Relaxed structures: Sc5AlN6

In Sc5AlN6, one N atom in 12 (site 3 of 4) was replaced by O or Se. All runs used one cell of 24 atoms, in which the atoms and the lattice relaxed.

O substituting for N (site 3 of 4) in Sc5AlN6 (P2/m), 1 in 12, relaxed in r2SCAN (VASP):
24
Lattice="0 6.2486 0 -5.4601 -3.1243 -0.0362 0.0512 -3.1243 7.6922" pbc="T T T"
Al -2.726 3.124 -0.011
N -3.553 -1.548 1.152
N -3.553 1.548 1.152
N -0.931 3.124 1.244
O -0.84 0 1.303
Sc -4.474 -3.124 2.539
Sc -1.797 -1.575 2.544
Sc -4.506 0 2.503
Sc -1.797 1.575 2.544
N -5.43 -4.677 3.805
N -5.43 -1.572 3.805
N -2.691 0 3.823
N -2.694 3.124 3.813
Sc -3.608 -1.549 5.121
Sc -0.894 0 5.138
Sc -3.608 1.549 5.121
Sc -0.889 3.124 5.158
N -4.49 -3.124 6.424
N -4.489 0 6.421
N -1.854 -1.583 6.517
N -1.854 1.583 6.517
Al -2.838 -3.124 7.565
Sc 0.046 -1.557 7.684
Sc 0.046 1.557 7.684

O substituting for N (site 3 of 4) in Sc5AlN6 (P2/m), 1 in 12, relaxed in PBEsol (VASP):
24
Lattice="0 6.2123 0 -5.4184 -3.1061 -0.0337 0.0476 -3.1061 7.6384" pbc="T T T"
Al -2.704 3.106 -0.011
N -3.531 -1.542 1.154
N -3.531 1.542 1.154
N -0.918 3.106 1.24
O -0.853 0 1.283
Sc -4.443 -3.106 2.52
Sc -1.784 -1.565 2.531
Sc -4.475 0 2.488
Sc -1.784 1.565 2.531
N -5.391 -4.649 3.779
N -5.391 -1.563 3.779
N -2.673 0 3.798
N -2.677 3.106 3.788
Sc -3.584 -1.542 5.084
Sc -0.888 0 5.104
Sc -3.584 1.542 5.084
Sc -0.883 3.106 5.123
N -4.465 -3.106 6.375
N -4.461 0 6.374
N -1.836 -1.573 6.465
N -1.836 1.573 6.465
Al -2.799 -3.106 7.526
Sc 0.045 -1.546 7.63
Sc 0.045 1.546 7.63

O substituting for N (site 3 of 4) in Sc5AlN6 (P2/m), 1 in 12, relaxed in LDA (CP2K):
24
Lattice="0 6.1529 0 -5.3655 -3.0764 -0.034 0.0479 -3.0764 7.5646" pbc="T T T"
Al -2.68 3.076 -0.012
N -3.498 -1.528 1.144
N -3.498 1.528 1.144
N -0.907 3.076 1.229
O -0.844 0 1.27
Sc -4.4 -3.076 2.493
Sc -1.765 -1.549 2.506
Sc -4.431 0 2.462
Sc -1.765 1.549 2.506
N -5.338 -4.605 3.742
N -5.338 -1.548 3.742
N -2.647 0 3.761
N -2.65 3.076 3.751
Sc -3.548 -1.528 5.034
Sc -3.548 1.528 5.034
Sc -0.879 0 5.057
Sc -0.874 3.076 5.075
N -4.422 -3.076 6.313
N -4.417 0 6.312
N -1.816 -1.558 6.401
N -1.816 1.558 6.401
Al -2.77 -3.076 7.453
Sc 0.045 -1.532 7.558
Sc 0.045 1.532 7.558

Se substituting for N (site 3 of 4) in Sc5AlN6 (P2/m), 1 in 12, relaxed in r2SCAN (VASP):
24
Lattice="0 6.4553 0 -5.511 -3.2276 0.0312 -0.0443 -3.2276 7.8825" pbc="T T T"
Al -2.778 3.228 0.121
Se -1.088 0 1.234
N -3.677 -1.697 1.304
N -3.677 1.697 1.304
N -0.969 3.228 1.277
Sc -4.588 0 2.599
Sc -4.539 -3.228 2.745
Sc -1.911 -1.74 2.758
Sc -1.911 1.74 2.758
N -2.789 -3.228 4.014
N -0.033 -1.624 3.972
N -2.789 0 3.978
N -0.033 1.624 3.972
Sc -3.696 -1.56 5.283
Sc -0.985 0 5.263
Sc -3.696 1.56 5.283
Sc -0.906 3.228 5.315
N -4.541 -3.228 6.59
N -1.925 -1.636 6.623
N -4.555 0 6.632
N -1.925 1.636 6.623
Al -2.847 -3.228 7.515
Sc -5.424 -4.739 7.843
Sc -5.424 -1.716 7.843

Se substituting for N (site 3 of 4) in Sc5AlN6 (P2/m), 1 in 12, relaxed in PBEsol (VASP):
24
Lattice="0 6.3884 0 -5.4879 -3.1942 0.0099 -0.0141 -3.1942 7.8043" pbc="T T T"
Al -2.726 3.194 0.054
N -3.635 -1.638 1.245
Se -1.047 0 1.228
N -3.635 1.638 1.245
N -0.94 3.194 1.272
Sc -4.557 0 2.562
Sc -4.493 -3.194 2.688
Sc -1.878 -1.72 2.729
Sc -1.878 1.72 2.729
N -0.013 -1.605 3.926
N -2.759 0 3.926
N -0.013 1.605 3.926
N -2.763 -3.194 3.966
Sc -3.666 -1.548 5.216
Sc -0.96 0 5.205
Sc -3.666 1.548 5.216
Sc -0.903 3.194 5.283
N -4.522 -3.194 6.491
N -4.539 0 6.529
N -1.901 -1.597 6.564
N -1.901 1.597 6.564
Al -2.879 -3.194 7.539
Sc -5.381 -4.688 7.736
Sc -5.381 -1.7 7.736

Se substituting for N (site 3 of 4) in Sc5AlN6 (P2/m), 1 in 12, relaxed in LDA (CP2K):
24
Lattice="0 6.3284 0 -5.4361 -3.1642 0.0091 -0.013 -3.1642 7.7269" pbc="T T T"
Al -2.704 3.164 0.045
N -3.602 -1.619 1.231
Se -1.029 0 1.219
N -3.602 1.619 1.231
N -0.93 3.164 1.26
Sc -4.515 0 2.537
Sc -4.449 -3.164 2.66
Sc -1.86 -1.703 2.7
Sc -1.86 1.703 2.7
N -2.736 -3.164 3.927
N -0.011 -1.589 3.886
N -2.732 0 3.887
N -0.011 1.589 3.886
Sc -3.63 -1.535 5.165
Sc -0.948 0 5.154
Sc -3.63 1.535 5.165
Sc -0.896 3.164 5.232
N -4.478 -3.164 6.426
N -1.88 -1.581 6.496
N -4.495 0 6.464
N -1.88 1.581 6.496
Al -2.856 -3.164 7.478
Sc -5.334 -4.643 7.658
Sc -5.334 -1.685 7.658
